Relaxed structures: BaMg2P2

Biaxial strain was applied to BaMg2P2 in the (0001) plane. Positive strain is tensile. Indices refer to the conventional cell of the ordered crystal (P-3m1). The atoms and the rest of the lattice relaxed, so that the only stress is the imposed one.

BaMg2P2 (P-3m1), relaxed in WC (GPAW):
{"group": "P-3m1", "cell": {"a": 4.349, "c": 7.521}, "sites": [["Ba", "1a", 0, 0, 0], ["Mg", "2d", "1/3", "2/3", 0.624], ["P", "2d", "1/3", "2/3", 0.2743]]}

BaMg2P2 (P-3m1), +0.75% biaxial strain in the (0001) plane, relaxed in PBEsol (VASP):
{"group": "P-3m1", "cell": {"a": 4.374, "c": 7.468}, "sites": [["Ba", "1a", 0, 0, 0], ["Mg", "2d", "1/3", "2/3", 0.6244], ["P", "2d", "1/3", "2/3", 0.2732]]}

BaMg2P2 (P-3m1), +0.75% biaxial strain in the (0001) plane, relaxed in WC (GPAW):
{"group": "P-3m1", "cell": {"a": 4.382, "c": 7.488}, "sites": [["Ba", "1a", 0, 0, 0], ["Mg", "2d", "1/3", "2/3", 0.6244], ["P", "2d", "1/3", "2/3", 0.274]]}

BaMg2P2 (P-3m1), +1.5% biaxial strain in the (0001) plane, relaxed in PBEsol (VASP):
{"group": "P-3m1", "cell": {"a": 4.407, "c": 7.435}, "sites": [["Ba", "1a", 0, 0, 0], ["Mg", "2d", "1/3", "2/3", 0.6248], ["P", "2d", "1/3", "2/3", 0.2727]]}

BaMg2P2 (P-3m1), +1.5% biaxial strain in the (0001) plane, relaxed in WC (GPAW):
{"group": "P-3m1", "cell": {"a": 4.414, "c": 7.456}, "sites": [["Ba", "1a", 0, 0, 0], ["Mg", "2d", "1/3", "2/3", 0.6248], ["P", "2d", "1/3", "2/3", 0.2735]]}

BaMg2P2 (P-3m1), +1.5% biaxial strain in the (0001) plane, relaxed in optB88-vdW (CP2K):
{"group": "P-3m1", "cell": {"a": 4.44, "c": 7.539}, "sites": [["Ba", "1a", 0, 0, 0], ["Mg", "2d", "1/3", "2/3", 0.6223], ["P", "2d", "1/3", "2/3", 0.2758]]}

BaMg2P2 (P-3m1), +2.25% biaxial strain in the (0001) plane, relaxed in PBEsol (VASP):
{"group": "P-3m1", "cell": {"a": 4.439, "c": 7.402}, "sites": [["Ba", "1a", 0, 0, 0], ["Mg", "2d", "1/3", "2/3", 0.6252], ["P", "2d", "1/3", "2/3", 0.2723]]}

BaMg2P2 (P-3m1), +2.25% biaxial strain in the (0001) plane, relaxed in WC (GPAW):
{"group": "P-3m1", "cell": {"a": 4.447, "c": 7.422}, "sites": [["Ba", "1a", 0, 0, 0], ["Mg", "2d", "1/3", "2/3", 0.6252], ["P", "2d", "1/3", "2/3", 0.2731]]}

BaMg2P2 (P-3m1), +2.25% biaxial strain in the (0001) plane, other dimensions held, relaxed in PBEsol (VASP):
{"group": "P-3m1", "cell": {"a": 4.439, "c": 7.501}, "sites": [["Ba", "1a", 0, 0, 0], ["Mg", "2d", "1/3", "2/3", 0.6243], ["P", "2d", "1/3", "2/3", 0.2736]]}

BaMg2P2 (P-3m1), +2.25% biaxial strain in the (0001) plane, other dimensions held, relaxed in WC (GPAW):
{"group": "P-3m1", "cell": {"a": 4.447, "c": 7.521}, "sites": [["Ba", "1a", 0, 0, 0], ["Mg", "2d", "1/3", "2/3", 0.6243], ["P", "2d", "1/3", "2/3", 0.2743]]}

BaMg2P2 (P-3m1), +2.25% biaxial strain in the (0001) plane, other dimensions held, relaxed in optB88-vdW (CP2K):
{"group": "P-3m1", "cell": {"a": 4.473, "c": 7.586}, "sites": [["Ba", "1a", 0, 0, 0], ["Mg", "2d", "1/3", "2/3", 0.6194], ["P", "2d", "1/3", "2/3", 0.276]]}
